Relaxed structures: Al3NPSb

A uniaxial stress strained Al3NPSb along [11-20]. Positive strain is tensile. Indices refer to the conventional cell of the ordered crystal (P3m1). The atoms and the rest of the lattice relaxed, so that the only stress is the imposed one.

Al3NPSb (P3m1), relaxed in TPSS (VASP):
{"group": "P3m1", "cell": {"a": 3.707, "c": 9.684}, "sites": [["Al", "1a", 0, 0, 0.07], ["Al", "1b", "1/3", "2/3", 0.6407], ["Al", "1c", "2/3", "1/3", 0.3061], ["N", "1a", 0, 0, 0.2625], ["P", "1c", "2/3", "1/3", 0.5523], ["Sb", "1b", "1/3", "2/3", 0.9184]]}

Al3NPSb (P3m1), relaxed in LDA (SIESTA):
{"group": "P3m1", "cell": {"a": 3.68, "c": 9.583}, "sites": [["Al", "1a", 0, 0, 0.0684], ["Al", "1b", "1/3", "2/3", 0.6419], ["Al", "1c", "2/3", "1/3", 0.306], ["N", "1a", 0, 0, 0.2624], ["P", "1c", "2/3", "1/3", 0.5525], ["Sb", "1b", "1/3", "2/3", 0.9189]]}

Al3NPSb (P3m1), -1.5% uniaxial strain along [11-20], relaxed in PBEsol (VASP):
{"group": "Cm", "cell": {"a": 6.392, "b": 3.62, "c": 9.737, "beta": 90.15}, "sites": [["Al", "2a", 0.0002, 0, 0.0723], ["Al", "2a", 0.1631, 0.5, 0.6411], ["Al", "2a", 0.3354, 0, 0.3061], ["N", "2a", 0.4986, 0.5, 0.2637], ["P", "2a", 0.3321, 0, 0.5503], ["Sb", "2a", 0.1705, 0.5, 0.9164]]}

Al3NPSb (P3m1), -1.5% uniaxial strain along [11-20], relaxed in TPSS (VASP):
{"group": "Cm", "cell": {"a": 6.471, "b": 3.652, "c": 9.705, "beta": 90.17}, "sites": [["Al", "2a", 0.001, 0, 0.0706], ["Al", "2a", 0.1618, 0.5, 0.6408], ["Al", "2a", 0.3371, 0, 0.3063], ["N", "2a", 0.497, 0.5, 0.2626], ["P", "2a", 0.3312, 0, 0.5518], ["Sb", "2a", 0.1719, 0.5, 0.9179]]}

Al3NPSb (P3m1), -1.5% uniaxial strain along [11-20], relaxed in LDA (SIESTA):
{"group": "Cm", "cell": {"a": 6.416, "b": 3.625, "c": 9.609, "beta": 90.21}, "sites": [["Al", "2a", 0, 0, 0.069], ["Al", "2a", 0.1634, 0.5, 0.6421], ["Al", "2a", 0.3357, 0, 0.3061], ["N", "2a", 0.4981, 0.5, 0.2625], ["P", "2a", 0.3324, 0, 0.552], ["Sb", "2a", 0.1704, 0.5, 0.9184]]}

Al3NPSb (P3m1), +1.5% uniaxial strain along [11-20], relaxed in PBEsol (VASP):
{"group": "Cm", "cell": {"a": 6.333, "b": 3.73, "c": 9.665, "beta": 90.31}, "sites": [["Al", "2a", 0.1689, 0.5, 0.3057], ["Al", "2a", 0.3307, 0, 0.6408], ["Al", "2a", 0.4997, 0.5, 0.0705], ["N", "2a", 0.4986, 0.5, 0.2633], ["P", "2a", 0.1661, 0.5, 0.5518], ["Sb", "2a", 0.336, 0, 0.9179]]}

Al3NPSb (P3m1), +1.5% uniaxial strain along [11-20], relaxed in TPSS (VASP):
{"group": "Cm", "cell": {"a": 6.383, "b": 3.763, "c": 9.658, "beta": 90.32}, "sites": [["Al", "2a", 0.1696, 0.5, 0.306], ["Al", "2a", 0.3307, 0, 0.6404], ["Al", "2a", 0.4998, 0.5, 0.0695], ["N", "2a", 0.4976, 0.5, 0.2624], ["P", "2a", 0.1661, 0.5, 0.5529], ["Sb", "2a", 0.3361, 0, 0.9188]]}

Al3NPSb (P3m1), +1.5% uniaxial strain along [11-20], relaxed in LDA (SIESTA):
{"group": "Cm", "cell": {"a": 6.341, "b": 3.736, "c": 9.558, "beta": 90.34}, "sites": [["Al", "2a", 0.1687, 0.5, 0.3058], ["Al", "2a", 0.3312, 0, 0.6415], ["Al", "2a", 0.4996, 0.5, 0.0679], ["N", "2a", 0.4984, 0.5, 0.2623], ["P", "2a", 0.1665, 0.5, 0.5531], ["Sb", "2a", 0.3355, 0, 0.9193]]}

Al3NPSb (P3m1), +3% uniaxial strain along [11-20], relaxed in PBEsol (VASP):
{"group": "Cm", "cell": {"a": 6.307, "b": 3.785, "c": 9.635, "beta": 90.62}, "sites": [["Al", "2a", 0.1709, 0.5, 0.3056], ["Al", "2a", 0.3285, 0, 0.6403], ["Al", "2a", 0.4992, 0.5, 0.0701], ["N", "2a", 0.4975, 0.5, 0.2632], ["P", "2a", 0.1658, 0.5, 0.5525], ["Sb", "2a", 0.3381, 0, 0.9183]]}

Al3NPSb (P3m1), +3% uniaxial strain along [11-20], relaxed in TPSS (VASP):
{"group": "Cm", "cell": {"a": 6.357, "b": 3.819, "c": 9.628, "beta": 90.69}, "sites": [["Al", "2a", 0.172, 0.5, 0.3059], ["Al", "2a", 0.3291, 0, 0.64], ["Al", "2a", 0.4991, 0.5, 0.0689], ["N", "2a", 0.4956, 0.5, 0.2622], ["P", "2a", 0.1662, 0.5, 0.5535], ["Sb", "2a", 0.3379, 0, 0.9193]]}

Al3NPSb (P3m1), +3% uniaxial strain along [11-20], relaxed in LDA (SIESTA):
{"group": "Cm", "cell": {"a": 6.314, "b": 3.791, "c": 9.528, "beta": 90.71}, "sites": [["Al", "2a", 0.1704, 0.5, 0.3057], ["Al", "2a", 0.3296, 0, 0.6412], ["Al", "2a", 0.4989, 0.5, 0.0673], ["N", "2a", 0.4968, 0.5, 0.2622], ["P", "2a", 0.1667, 0.5, 0.5538], ["Sb", "2a", 0.3375, 0, 0.9199]]}

Al3NPSb (P3m1), +3% uniaxial strain along [11-20], other dimensions held, relaxed in PBEsol (VASP):
{"group": "Cm", "cell": {"a": 6.365, "b": 3.785, "c": 9.699, "beta": 90.0}, "sites": [["Al", "2a", 0.0006, 0, 0.0697], ["Al", "2a", 0.1706, 0.5, 0.3058], ["Al", "2a", 0.3276, 0, 0.6406], ["N", "2a", 0.4968, 0.5, 0.2622], ["P", "2a", 0.1648, 0.5, 0.5527], ["Sb", "2a", 0.3397, 0, 0.9189]]}

Al3NPSb (P3m1), +3% uniaxial strain along [11-20], other dimensions held, relaxed in TPSS (VASP):
{"group": "Cm", "cell": {"a": 6.422, "b": 3.819, "c": 9.682, "beta": 90.0}, "sites": [["Al", "2a", 0.0006, 0, 0.0686], ["Al", "2a", 0.172, 0.5, 0.3061], ["Al", "2a", 0.3279, 0, 0.6402], ["N", "2a", 0.4953, 0.5, 0.2614], ["P", "2a", 0.1649, 0.5, 0.5538], ["Sb", "2a", 0.3393, 0, 0.9199]]}

Al3NPSb (P3m1), +3% uniaxial strain along [11-20], other dimensions held, relaxed in LDA (SIESTA):
{"group": "Cm", "cell": {"a": 6.375, "b": 3.791, "c": 9.583, "beta": 90.0}, "sites": [["Al", "2a", 0.0002, 0, 0.067], ["Al", "2a", 0.1705, 0.5, 0.3059], ["Al", "2a", 0.3284, 0, 0.6413], ["N", "2a", 0.4966, 0.5, 0.2613], ["P", "2a", 0.1655, 0.5, 0.5541], ["Sb", "2a", 0.3389, 0, 0.9204]]}
